Crystal record: Ho2Cr15Ga2B3 (R-3m)

The starting structure is that of Sm2Fe15Ga2C3 (R-3m), with Sm replaced by Ho, Fe replaced by Cr, and C replaced by B.

Method
VASP relaxed the atoms and the lattice in PBE, with PBE PAW potentials (B, Cr_pv, Ga_d, Ho_3), a 520 eV cutoff, Gaussian smearing of 0.1 eV and 4×4×4 k-points along the computed cell's own vectors. The spins are collinear and spin–orbit coupling is left out, so no moment has an orbital part. An atom's moment is the part within a sphere round it, so the atoms' moments needn't add up to the cell's.

Computing times, on virtual CPUs of a shared Intel Xeon server
Method | k-points | Work | Runs | Total CPU time
PBE (VASP) | 4×4×4 | 1 cell of 22 atoms, relaxed | 3 | 1.8 h
A total includes any relaxation, mostly from another method's geometry, and further runs for band edges, spin states, other properties or references, whose cells and meshes can differ.

The 4f electrons of Ho are frozen in the core, as in Ho³⁺, so no computed moment includes theirs. By Hund's rules the free ion has 10 μB, from spin and orbit together, and a crystal's field can lower that. The PBE formation energy is against the pure elements, each relaxed by the same method, and has no fitted corrections. In a test on known compounds, such values lay typically 0.05 eV per atom from measured enthalpies, and over 0.18 in one case of ten. It doesn't show whether the crystal is stable against other compounds.

Results
Net spin moment of the 22-atom cell, without the 4f electrons of Ho: PBE gives 0.00 μB
Formation energy: PBE gives 0.009 eV/atom
Volume: PBE gives 12.89 Å³ per atom

In PBE the state given has no atom with a moment of 0.1 μB or more, and no gap or one of under 0.1 eV. Its spins started with sizes of 3 μB on Cr. The crystal was relaxed from a start with parallel spins. No antiparallel start was tried, and one might keep its moments. The relaxation kept the symmetry of the atoms and their starting spins. Any distortions of under 0.02 Å were then averaged out.

Structure
The crystal is trigonal, R-3m (No. 166, hexagonal axes), with a = 8.769 Å, c = 12.773 Å. These and the sites are of the conventional cell, and the computed one has 22 atoms.

Element | Site | Position | Spin moment in PBE, without the 4f electrons of Ho (μB)
B | 9e | 0, 1/2, 0 | 0.00
Cr | 9d | 0, 1/2, 1/2 | 0.00
Cr | 18f | 0, 0.2752, 0 | 0.00
Cr | 18h | 0.5017, 0.0033, 0.1573 | 0.00
Ga | 6c | 0, 0, 0.1083 | 0.00
Ho | 6c | 0, 0, 0.3491 | 0.00